Crystal record: Mn3Co2Ni (Cmmm)

Mn3Co2Ni was built from Fe3Co2Ni (Cmmm; itself made from CoFe by substitution) by replacing Fe by Mn.

The geometry is from PBEsol (VASP, 500 eV cutoff) under symmetry constraints. Values from the machine-learned potential PET-OMat-S follow a separate relaxation.

Computing times, on virtual CPUs of a shared server
Method | k-points | One run
PBEsol (VASP) | 10×10×12 | 3.2 min on 8 CPUs
PET-OMat-S | n/a | under 1 s on 1 CPU
One run is the wall time to compute the 6-atom cell from scratch, at fixed geometry with those k-points, plus any analysis of its bands, orbitals and charges, which differs between methods.

The density of states is a broadened average over interpolated bands, and can be 20% or more from the value at the Fermi level itself. The formation energy's elemental references include antiferromagnetic fcc Mn. Bulk Mn3Co2Ni was computed with parallel spins. At its relaxed geometry under PBEsol, one antiparallel start ends about 30 meV per magnetic atom higher, and no other order was tried.

Property | PBEsol | PET-OMat-S
Formation energy (eV/atom) | 0.033 | −0.064
Spin moment per atom (μB) | 2.13 | n/a
Volume per atom (Å³) | 11.38 | 11.93
Bulk modulus (GPa) | n/a | 161
Density of states at E_F (states/eV per atom) | 0.79 | n/a

It has no band gap in PBEsol, and the states at the Fermi level are mainly Mn d and Co d.

At 0 K, PET-OMat-S finds no imaginary vibration in a supercell of 12 atoms. In PBEsol it is unstable against its elements.

data_Mn3Co2Ni
_symmetry_space_group_name_H-M 'Cmmm'
_symmetry_Int_Tables_number 65
_cell_length_a 3.997
_cell_length_b 11.982
_cell_length_c 2.852
_cell_angle_alpha 90
_cell_angle_beta 90
_cell_angle_gamma 90
loop_
_atom_site_label
_atom_site_fract_x
_atom_site_fract_y
_atom_site_fract_z
Mn1 0 0 0
Mn2 0 0.331 0
Co1 0 0.1654 0.5
Ni1 0 0.5 0.5